Relaxed structures: TaRu

The crystal structure of TaRu was changed from P4/mmm to Cmmm, CsCl type or CuPt type. The composition was held, and the atoms and the lattice relaxed within each structure's symmetry.

TaRu (R-3m), relaxed in r2SCAN (VASP):
{"group": "R-3m", "cell": {"a": 3.004, "c": 12.461}, "sites": [["Ru", "3b", 0, 0, 0.5], ["Ta", "3a", 0, 0, 0]]}
